Crystal record: CsMnSn3O8 (Pc)

The starting structure is that of KMnSn3O8 (Pc), with K replaced by Cs.

Method
VASP relaxed the atoms and the lattice in PBE+U, with PBE PAW potentials (O, Mn_pv, Sn_d, Cs_sv), a 520 eV cutoff, Gaussian smearing of 0.05 eV, U = 3.9 eV on Mn d and 3×7×2 k-points along the computed cell's own vectors. r2SCAN was run once at that geometry, with no U, from the same starting spins. The spins are collinear and spin–orbit coupling is left out, so no moment has an orbital part. An atom's moment is the part within a sphere round it, so the atoms' moments needn't add up to the cell's. In a test, such moments on V to Ni lay typically 0.2 to 0.4 μB from measured ordered moments. In a test, a search of spin orders like the one below ended with antiparallel spins for three in four known antiferromagnets, and with parallel ones for seven in eight ferromagnets.

Computing times, on virtual CPUs of a shared Intel Xeon server
Method | k-points | Work | Runs | Total CPU time
PBE+U (VASP) | 3×7×2 | 1 cell of 26 atoms, relaxed | 3 | 2.1 h
r2SCAN (VASP) | 3×7×2 | 1 cell of 26 atoms, fixed geometry | 1 | 88 min
A total includes any relaxation, mostly from another method's geometry, and further runs for band edges, spin states, other properties or references, whose cells and meshes can differ.

The PBE+U formation energy is against the pure elements, each relaxed by the same method but with no U on Mn. It includes the fitted corrections of Wang et al. (2021) that the Materials Project uses: −0.687 eV for each O and −1.668 eV for each Mn. In a test on known compounds, such values lay typically 0.05 eV per atom from measured enthalpies, and over 0.18 in one case of ten. It doesn't show whether the crystal is stable against other compounds.

Structure
The crystal is monoclinic, Pc (No. 7), with a = 10.652 Å, b = 3.263 Å, c = 14.985 Å, β = 134.6°. These and the sites are of the conventional cell, and the computed one has 26 atoms.

Element | Site | Position | Spin moment in PBE+U (μB) | Spin moment in r2SCAN (μB)
O | 2a | 0.6284, 0.7448, 0.1653 | −0.01 | 0.00
O | 2a | 0.3694, 0.2253, 0.3312 | 0.00 | 0.00
O | 2a | 0.2926, 0.7305, 0.4587 | 0.00 | 0.01
O | 2a | 0.7072, 0.2883, 0.0445 | 0.00 | 0.03
O | 2a | 0.0460, 0.7231, 0.2031 | −0.03 | −0.02
O | 2a | 0.9451, 0.1796, 0.2923 | −0.03 | 0.00
O | 2a | 0.6421, 0.2301, 0.3475 | 0.00 | 0.00
O | 2a | 0.3679, 0.7387, 0.1591 | 0.00 | 0.00
Mn | 2a | 0.8160, 0.2493, 0.6630 | 3.92 | 3.79
Sn | 2a | 0.1722, 0.2259, 0.3303 | 0.01 | 0.01
Sn | 2a | 0.4959, 0.2428, 0.1528 | 0.01 | 0.01
Sn | 2a | 0.5182, 0.7268, 0.3560 | 0.01 | 0.01
Cs | 2a | 0.9989, 0.7277, 0.4962 | 0.00 | 0.00

Results
Property | Method and value
Net spin moment of the 26-atom cell | PBE+U gives 8.00 μB, r2SCAN gives 8.01 μB
Formation energy | PBE+U gives −2.064 eV/atom
Volume | PBE+U gives 14.26 Å³ per atom

In PBE+U the state given has parallel spins, and a gap at the computed k-points. Its spins started with sizes of 5 μB on Mn. The crystal was first relaxed from a start with parallel spins, and one other pattern of signs was then tried at that geometry. The first state is the one given. The other had antiparallel spins that cancel, and lay within 1 meV per atom of Mn of it, above or below. So small a difference leaves the true order open. The relaxation kept the symmetry of the atoms and their starting spins. Any distortions of under 0.02 Å were then averaged out.